Crystal record: Al3BPAsSb2 (Amm2)

Al3BPAsSb2 was modelled from Ga4PAsSb2 (Amm2; itself made from GaP by substitution) by replacing 75% of the Ga by Al in an ordered pattern, then replacing Ga by B.

How was it computed?
Our DFT code relaxed the cell in r2SCAN, with our DFT code's soft PAW datasets, plane waves to 500 eV, Gaussian smearing of 0.02 eV. A copy was also relaxed with the hybrid HISS (our DFT code) and PBEsol (VASP).

Computing times, on virtual CPUs of a shared Intel Xeon server
Method | k-points | One run
r2SCAN (our DFT code) | 6×4×4 | 81 s on 1 CPU
r2SCAN (VASP) | 6×4×4 | not given
PBEsol (VASP) | 6×4×4 | not given
r2SCAN+D3(BJ) (our DFT code) | 6×4×4 | 45 s on 1 CPU
r2SCAN-L (VASP) | 6×4×4 | not given
HSE06 (our DFT code) | 4×3×3 | 2 min on 1 CPU
HISS (our DFT code) | 4×3×3 | 2 min on 1 CPU
One run is the wall time to compute the 8-atom cell from scratch, at fixed geometry with those k-points, plus any analysis of its bands, orbitals and charges, which differs between methods. Semilocal runs correct the energies, forces and stresses of HSE06 (our DFT code) and HISS (our DFT code) for a coarse k-mesh, and a single run's time leaves them out.

A machine-learned potential finds that this structure, once disturbed, distorts and gains at least 23 meV per atom. Spin-orbit coupling is left out of the properties listed below, though the crystal holds Sb. The formation energy's elemental references include orthorhombic P. HISS is a doubly range-separated hybrid on PBE, with exact exchange only at middle range.

What does the calculation predict?
Property | r2SCAN | HISS | PBEsol
Band gap (eV) | 0.00 | 0.36 | 0.00
Formation energy (eV/atom) | −0.094 | n/a | 0.035
Volume per atom (Å³) | 22.86 | 22.46 | 22.59
Harmonic-mean electron mass (m_e) | n/a | 0.186 | n/a
Harmonic-mean hole mass (m_e) | n/a | 0.20 | n/a

It has no band gap in r2SCAN.

What is known of its stability?
At 0 K, r2SCAN finds it unstable, with imaginary vibration at the zone centre (down to 126i cm⁻¹), though local-orbital PBEsol in the program CP2K finds no imaginary vibration at the zone centre.

Where are the atoms?
The crystal is orthorhombic (Amm2). Its primitive cell in fractional coordinates:
a, b, c = 3.979, 6.985, 6.985 Å; α, β, γ = 70.42°, 90°, 90°
P 0 0.3929 0.3929
Al 0 0.5041 0.0209
Al 0.5 0.9885 0.9885
Al 0 0.0209 0.5041
B 0.5 0.4942 0.4942
As 0 0.8707 0.8707
Sb 0.5 0.8471 0.3816
Sb 0.5 0.3816 0.8471